Crystal record: FeMnNiPt (P4/mmm)

This crystal was built from FePdNi2 (P4/mmm; itself made from Ni3Fe by substitution) by making a 1 + 1 superlattice of Ni and Pt (001) planes, then replacing Pd by Mn.

How was it computed?
VASP relaxed the cell in PBEsol, with PBE PAW potentials (Mn_pv, Fe, Ni, Pt), a 500 eV cutoff, Gaussian smearing of 0.1 eV. A copy was also relaxed with the machine-learned potential MACE-MPA-0.

Computing times, on virtual CPUs of a shared AMD EPYC server
Method | k-points | One run
PBEsol (VASP) | 10×10×5 | 2.5 min on 6 CPUs
MACE-MPA-0 | n/a | under 1 s on 1 CPU
One run is the wall time to compute the 8-atom cell from scratch, at fixed geometry with those k-points, plus any analysis of its bands, orbitals and charges, which differs between methods.

The formation energy's elemental references include antiferromagnetic fcc Mn. The density of states is a broadened average over interpolated bands, and can be 20% or more from the value at the Fermi level itself. The spins were started parallel, and another order may lie lower.

What does the calculation predict?
Formation energy (eV/atom): PBEsol gives −0.061, MACE-MPA-0 gives −0.159
Spin moment per atom (μB): PBEsol gives 1.75
Volume per atom (Å³): PBEsol gives 12.49, MACE-MPA-0 gives 13.25
Bulk modulus (GPa): MACE-MPA-0 gives 188
Density of states at E_F (states/eV per atom): PBEsol gives 1.17

It has no band gap in PBEsol, and the states at the Fermi level are mainly Fe d and Mn d.

What is known of its stability?
At 0 K, MACE-MPA-0 finds no imaginary vibration in a supercell of 32 atoms.

Where are the atoms?
data_FeMnNiPt
_symmetry_space_group_name_H-M 'P4/mmm'
_symmetry_Int_Tables_number 123
_cell_length_a 3.781
_cell_length_b 3.781
_cell_length_c 6.989
_cell_angle_alpha 90
_cell_angle_beta 90
_cell_angle_gamma 90
loop_
_atom_site_label
_atom_site_fract_x
_atom_site_fract_y
_atom_site_fract_z
Fe1 0 0 0.2699
Pt1 0 0.5 0
Ni1 0 0.5 0.5
Mn1 0.5 0.5 0.2675